Crystal record: TiWTa (P3m1)

TiWTa was modelled from TiWMo (P3m1; itself made from W by substitution) by replacing Mo by Ta.

PBE: plane-wave DFT (our DFT code), gave the structure
SevenNet-0: machine-learned potential, relaxed for itself
r2SCAN: meta-GGA DFT (our DFT code), relaxed for itself
PBEsol: plane-wave DFT (VASP), relaxed for itself

Computing times, on virtual CPUs of a shared Intel Xeon (Granite Rapids) server
Method | k-points | One run
PBE (our DFT code) | 9×9×12 | 29 s on 1 CPU
PBEsol (VASP) | 9×9×12 | not given
r2SCAN (our DFT code) | 9×9×12 | 95 s on 1 CPU
SevenNet-0 | n/a | under 1 s on 1 CPU
One run is the wall time to compute the 3-atom cell from scratch, at fixed geometry with those k-points, plus any analysis of its bands, orbitals and charges, which differs between methods.

The density of states is a broadened average over interpolated bands, and can be 20% or more from the value at the Fermi level itself. The Fermi velocity is from interpolated bands, which at times puts it 10 to 20% too low.

The crystal is trigonal (P3m1). Its primitive cell in JSON:
{"lattice_angstrom": [[2.274, 3.9387, 0.0], [2.274, -3.9387, 0.0], [0.0, 0.0, -2.8437]], "species": ["Ti", "Ta", "W"], "fractional": [[0.0, 0.0, 0.0259], [0.6667, 0.3333, 0.6352], [0.3333, 0.6667, 0.3389]]}

Property | PBE | SevenNet-0 | r2SCAN | PBEsol
Formation energy (eV/atom) | −0.032 | −0.162 | −0.032 | −0.031
Volume per atom (Å³) | 16.98 | 17.01 | 16.80 | 16.36
Bulk modulus (GPa) | 193 | 200 | n/a | n/a
Density of states at E_F (states/eV per atom) | 1.16 | n/a | 1.01 | 1.14
Shear modulus (GPa) | 71 | 28 | n/a | n/a
Debye temperature from elasticity (K) | 299 | 191 | n/a | n/a
Highest phonon at Γ (cm⁻¹) | 201 | 161 | n/a | n/a
Mean Fermi velocity (10⁵ m/s) | 3.1 | n/a | 3.4 | 3.2

It has no band gap in PBE, and the states at the Fermi level are mainly Ti d and Ta d. The force field EAM disagrees on the highest TO phonon at Γ, giving 268 cm⁻¹.

At 0 K, PBE finds no imaginary vibration at the zone centre.